Ga2Al2PN3 (Amm2)

Ga2Al2PN3 was derived from GaAlP2 (P-4m2; itself made from GaP by substitution) by replacing 75% of the P by N in an ordered pattern, then rearranging the N and P atoms into a pattern of space group Ama2.

Method
The geometry is from PBE (VASP, 520 eV cutoff) under symmetry constraints. Values from the machine-learned potential MACE-MPA-0 follow a separate relaxation.

Computing times, on virtual CPUs of a shared server
Method | k-points | One run
PBE (VASP) | 6×6×5 | 4.2 min on 2 CPUs
MACE-MPA-0 | n/a | 1 s on 1 CPU
One run is the wall time to compute the 16-atom cell from scratch, at fixed geometry with those k-points, plus any analysis of its bands, orbitals and charges, which differs between methods.

The formation energy's elemental references include orthorhombic P.

Structure
The crystal is orthorhombic (Amm2). Its 16-atom cell in extended XYZ format, in Å:
16
Lattice="0 3.3569 -4.7434 0 -3.3569 -4.7434 -6.7136 0 0" pbc="T T T"
Al -1.678 1.678 -2.634
Al -5.035 1.678 -7.103
Al -1.678 1.678 -7.103
Al -5.035 1.678 -2.634
N 0 1.678 -5.982
N -3.357 1.678 -5.982
N -5.035 -0.002 -8.247
N -1.678 0.002 -3.504
N -1.678 -0.002 -8.247
N -5.035 0.002 -3.504
P -3.357 -1.678 -5.924
P 0 -1.678 -5.924
Ga 0 3.216 -4.648
Ga -3.357 0.141 -4.648
Ga -3.357 3.216 -4.648
Ga 0 0.141 -4.648

Ga has 3 N at 2.04 and 1 P at 2.22 Å.

Properties
Method | Formation energy (eV/atom) | Volume per atom (Å³) | Bulk modulus (GPa)
PBE | −0.574 | 13.36 | n/a
MACE-MPA-0 | −0.650 | 13.21 | 120

It has no band gap in PBE.

Stability
At 0 K, MACE-MPA-0 finds no imaginary vibration at the zone centre. In PBE another ordering, of space group Pmm2, lies 86 meV/atom lower.